Crystal record: CaNi2AlGa (I-4m2)

CaNi2AlGa was modelled from CaNi2Ga2 (I4/mmm) by replacing 50% of the Ga by Al in an ordered pattern.

r2SCAN: meta-GGA DFT (VASP), gave the structure
HSE06: hybrid DFT (VASP), at the r2SCAN geometry
RPA@r2SCAN: random-phase approximation (VASP), at the r2SCAN geometry
MACE-MPA-0: machine-learned potential, relaxed for itself

Computing times, on virtual CPUs of a shared Intel Xeon server
Method | k-points | One run
r2SCAN (VASP) | 10×10×10 | not given
r2SCAN (GPAW) | 10×10×10 | 7.3 min on 8 CPUs
LAK (VASP) | 10×10×10 | not given
HSE06 (VASP) | 8×8×8 | not given
HSEsol (VASP) | 8×8×8 | not given
RPA@r2SCAN (VASP) | n/a | not given
MACE-MPA-0 | n/a | under 1 s on 1 CPU
PBEsol+DMFT (w2dynamics) | 12×12×12 | not given
One run is the wall time to compute the 5-atom cell from scratch, at fixed geometry with those k-points, plus any analysis of its bands, orbitals and charges, which differs between methods. HSE06 (VASP) takes its exact exchange from every second k-point along each axis. HSEsol (VASP) takes its exact exchange from every second k-point along each axis. The RPA's time for a cell covers about twenty starts of its program, on the primitive cell and several k-meshes, which count as one run. DMFT's k-points and times are for primitive cells, which can have fewer atoms, and one run covers its bands and all the iterations of its loop.

The properties listed below are for a state with no moment on Ni. The RPA's numerical error is about 5 meV per atom in a crystal with a clear gap and 15 in one without, or at times three times that, so it doesn't resolve smaller differences. Its formation energies count from magnetic elements whose own energies can be 0.1 to 0.2 eV per atom off. HSE06 tends to make a metal's bands too wide and its moments too large, so a GGA is often nearer to measurement. The density of states is a broadened average over interpolated bands, and can be 20% or more from the value at the Fermi level itself.

The crystal is tetragonal (I-4m2). Its primitive cell in extended XYZ format, in Å:
5
Lattice="0 4.0216 0 -4.0216 0 0 2.0108 -2.0108 5.0769" pbc="T T T"
Ca 0 0 0
Ni 0 0 3.9
Ni -2.011 2.011 1.177
Al 0 2.011 2.538
Ga -2.011 0 2.538

At 0 K, MACE-MPA-0 finds no imaginary vibration in a supercell of 40 atoms.

Property | Method and value
Formation energy (eV/atom) | r2SCAN gives −0.404, RPA@r2SCAN gives −0.374, MACE-MPA-0 gives −0.409
Volume per atom (Å³) | r2SCAN gives 16.42, MACE-MPA-0 gives 16.90
Bulk modulus (GPa) | MACE-MPA-0 gives 76
Density of states at E_F (states/eV per atom) | r2SCAN gives 0.56, HSE06 gives 0.41

It has no band gap in r2SCAN. It has none in HSE06 or HSEsol either. Dynamical mean-field theory (PBEsol+DMFT in w2dynamics; U = 8.5 eV and J = 0.93 eV on Ni d) describes the paramagnet at 600 K. Such results depend on U and J. The paramagnet is a Fermi liquid. It has a mass enhancement of 1.2 and no large unscreened d moment.